Relaxed structures: MoSeTe

One point defect at a time was put into MoSeTe: Se vacancy (site 1 of 4); Te vacancy (site 1 of 4). The perfect cell has 36 atoms. Its lattice was held, and the atoms relaxed.

A neutral Se vacancy (site 1 of 4) in MoSeTe (P3m1), 36-atom cell, spin-polarized, relaxed in rev-vdW-DF2 (VASP):
{"group": "P31m", "cell": {"a": 5.921, "c": 27.067}, "sites": [["Mo", "1a", 0, 0, 0.1294], ["Mo", "1a", 0, 0, 0.6312], ["Mo", "2b", "1/3", "2/3", 0.1297], ["Mo", "2b", "1/3", "2/3", 0.6308], ["Mo", "3c", 0, 0.3333, 0.8647], ["Mo", "3c", 0, 0.3767, 0.3796], ["Se", "1a", 0, 0, 0.8046], ["Se", "2b", "1/3", "2/3", 0.4424], ["Se", "2b", "1/3", "2/3", 0.8047], ["Se", "3c", 0, 0.3319, 0.1896], ["Se", "3c", 0, 0.3337, 0.6908], ["Te", "1a", 0, 0, 0.3232], ["Te", "1a", 0, 0, 0.9338], ["Te", "2b", "1/3", "2/3", 0.3065], ["Te", "2b", "1/3", "2/3", 0.9337], ["Te", "3c", 0, 0.3324, 0.5618], ["Te", "3c", 0, 0.3338, 0.0604]]}

A neutral Te vacancy (site 1 of 4) in MoSeTe (P3m1), 36-atom cell, relaxed in rev-vdW-DF2 (VASP):
{"group": "P31m", "cell": {"a": 5.921, "c": 27.067}, "sites": [["Mo", "1a", 0, 0, 0.1312], ["Mo", "1a", 0, 0, 0.6304], ["Mo", "2b", "1/3", "2/3", 0.1314], ["Mo", "2b", "1/3", "2/3", 0.6304], ["Mo", "3c", 0, 0.3293, 0.38], ["Mo", "3c", 0, 0.3333, 0.865], ["Se", "1a", 0, 0, 0.4392], ["Se", "1a", 0, 0, 0.805], ["Se", "2b", "1/3", "2/3", 0.4396], ["Se", "2b", "1/3", "2/3", 0.805], ["Se", "3c", 0, 0.3327, 0.1912], ["Se", "3c", 0, 0.3334, 0.6902], ["Te", "1a", 0, 0, 0.9342], ["Te", "2b", "1/3", "2/3", 0.3104], ["Te", "2b", "1/3", "2/3", 0.9342], ["Te", "3c", 0, 0.3332, 0.5611], ["Te", "3c", 0, 0.3335, 0.0621]]}
